SmVB4 (Pbam)

The starting structure is that of GdCrB4 (Pbam), with Gd replaced by Sm, and Cr replaced by V.

VASP relaxed the atoms and the lattice in PBE, with PBE PAW potentials (B, V_pv, Sm_3), a 520 eV cutoff, Gaussian smearing of 0.1 eV and 5×2×8 k-points along the computed cell's own vectors. The spins are collinear and spin–orbit coupling is left out, so no moment has an orbital part. An atom's moment is the part within a sphere round it, so the atoms' moments needn't add up to the cell's.

Computing times, on virtual CPUs of a shared Intel Xeon server
Method | k-points | Work | Runs | Total CPU time
PBE (VASP) | 5×2×8 | 1 cell of 24 atoms, relaxed | 4 | 2 h
A total includes any relaxation, mostly from another method's geometry, and further runs for band edges, spin states, other properties or references, whose cells and meshes can differ.

The 4f electrons of Sm are frozen in the core, as in Sm³⁺, so no computed moment includes theirs. By Hund's rules the free ion has 0.71 μB, from spin and orbit together, and a crystal's field can lower that. The PBE formation energy is against the pure elements, each relaxed by the same method, and has no fitted corrections. In a test on known compounds, such values lay typically 0.05 eV per atom from measured enthalpies, and over 0.18 in one case of ten. It doesn't show whether the crystal is stable against other compounds.

Net spin moment of the 24-atom cell, without the 4f electrons of Sm: PBE gives 0.00 μB
Formation energy: PBE gives −0.636 eV/atom
Volume: PBE gives 10.43 Å³ per atom

In PBE the state given has no atom with a moment of 0.1 μB or more, and no gap or one of under 0.1 eV. Its spins started with sizes of 2.5 μB on V. The crystal was first relaxed from a start with parallel spins, and two other patterns of signs were then tried at that geometry. Both ended with much the same moments as the first. An order that wasn't tried may lie lower. The relaxation kept the symmetry of the atoms and their starting spins. Any distortions of under 0.02 Å were then averaged out.

The crystal is orthorhombic, Pbam (No. 55), with a = 6.063 Å, b = 11.744 Å, c = 3.515 Å. These and the sites are of the conventional cell, and the computed one has 24 atoms.

Element | Site | Position | Spin moment in PBE, without the 4f electrons of Sm (μB)
B | 4h | 0.2824, 0.3153, 1/2 | 0.00
B | 4h | 0.3617, 0.4671, 1/2 | 0.00
B | 4h | 0.3867, 0.0465, 1/2 | 0.00
B | 4h | 0.4764, 0.1906, 1/2 | 0.00
V | 4g | 0.1255, 0.4179, 0 | 0.00
Sm | 4g | 0.1231, 0.1515, 0 | 0.00